Relaxed structures: Ta2NbMoSe8

Biaxial strain was applied to Ta2NbMoSe8 in the (010) plane. Positive strain is tensile. Indices refer to the conventional cell of the ordered crystal (Imm2). On the hexagonal axes of the simpler crystal in which Nb and Mo aren't told apart, (010) is of the type {0001}. The atoms and the rest of the lattice relaxed, so that the only stress is the imposed one.

Ta2NbMoSe8 (Imm2), +1.2% biaxial strain in the (010) plane, relaxed in PBE+D3(BJ) (VASP):
{"group": "Imm2", "cell": {"a": 3.431, "b": 25.095, "c": 5.944}, "sites": [["Mo", "2b", 0, 0.5, 0.3357], ["Nb", "2a", 0, 0, 0.3288], ["Se", "4d", 0, 0.0648, 0.6707], ["Se", "4d", 0, 0.1831, 0.3341], ["Se", "4d", 0, 0.317, 0.3337], ["Se", "4d", 0, 0.4338, 0.6619], ["Ta", "4d", 0, 0.25, 0.6673]]}

Ta2NbMoSe8 (Imm2), +2.4% biaxial strain in the (010) plane, relaxed in PBE+D3(BJ) (VASP):
{"group": "Imm2", "cell": {"a": 3.471, "b": 24.985, "c": 6.014}, "sites": [["Mo", "2b", 0, 0.5, 0.3357], ["Nb", "2a", 0, 0, 0.3289], ["Se", "4d", 0, 0.0645, 0.671], ["Se", "4d", 0, 0.1833, 0.3341], ["Se", "4d", 0, 0.3167, 0.3336], ["Se", "4d", 0, 0.4341, 0.6617], ["Ta", "4d", 0, 0.25, 0.6673]]}

Ta2NbMoSe8 (Imm2), +3.6% biaxial strain in the (010) plane, relaxed in PBE+D3(BJ) (VASP):
{"group": "Imm2", "cell": {"a": 3.512, "b": 24.874, "c": 6.085}, "sites": [["Mo", "2b", 0, 0.5, 0.3357], ["Nb", "2a", 0, 0, 0.3289], ["Se", "4d", 0, 0.0642, 0.6713], ["Se", "4d", 0, 0.1836, 0.3342], ["Se", "4d", 0, 0.3165, 0.3335], ["Se", "4d", 0, 0.4344, 0.6614], ["Ta", "4d", 0, 0.2501, 0.6673]]}

Ta2NbMoSe8 (Imm2), +3.6% biaxial strain in the (010) plane, other dimensions held, relaxed in PBE+D3(BJ) (VASP):
{"group": "Imm2", "cell": {"a": 3.512, "b": 25.2, "c": 6.085}, "sites": [["Mo", "2b", 0, 0.5, 0.3359], ["Nb", "2a", 0, 0, 0.3288], ["Se", "4d", 0, 0.0635, 0.6713], ["Se", "4d", 0, 0.1843, 0.3341], ["Se", "4d", 0, 0.3157, 0.3336], ["Se", "4d", 0, 0.4351, 0.6615], ["Ta", "4d", 0, 0.25, 0.6672]]}
